Crystal record: Nb2WMo2 (Fmm2)

The starting structure is that of Mo (Im-3m), with 1/5 of the Mo replaced by W and 2/5 of the Mo replaced by Nb in one ordered arrangement.

How was it computed?
We optimised the atoms and lattice with plane-wave PBE in VASP, keeping the symmetry. For comparison we relaxed it with the machine-learned potential MACE-MPA-0.

Computing times, on virtual CPUs of a shared server
Method | k-points | Work | Runs | Total CPU time
PBE (VASP) | 9×9×1 or 13×13×13 | 4 cells of 5 to 20 atoms, relaxed | 50 | 38 h
MACE-MPA-0 | n/a | 4 cells of 5 to 20 atoms, relaxed, some with phonons and elastic constants | 79 | 1.1 min
This crystal was computed as one of a series. A total includes any relaxation, mostly from another method's geometry, and further runs for band edges, spin states, other properties or references, whose cells and meshes can differ.

The density of states is a broadened average over interpolated bands, and can be 20% or more from the value at the Fermi level itself.

Where are the atoms?
data_Nb2WMo2
_symmetry_space_group_name_H-M 'Fmm2'
_symmetry_Int_Tables_number 42
_cell_length_a 3.209
_cell_length_b 4.556
_cell_length_c 22.85
_cell_angle_alpha 90
_cell_angle_beta 90
_cell_angle_gamma 90
loop_
_atom_site_label
_atom_site_fract_x
_atom_site_fract_y
_atom_site_fract_z
Nb1 0 0 0.9963
Nb2 0 0 0.603
Mo1 0 0 0.3961
Mo2 0 0 0.8005
W1 0 0 0.2042

What is known of its stability?
At 0 K, MACE-MPA-0 finds no imaginary vibration in a supercell of 80 atoms.

What does the calculation predict?
Property | Method and value
Formation energy (eV/atom) | PBE gives −0.047, MACE-MPA-0 gives −0.045
Volume per atom (Å³) | PBE gives 16.70, MACE-MPA-0 gives 16.72
Bulk modulus (GPa) | MACE-MPA-0 gives 273
Density of states at E_F (states/eV per atom) | PBE gives 0.57

It has no band gap in PBE, and the states at the Fermi level are mainly Nb d and Mo d.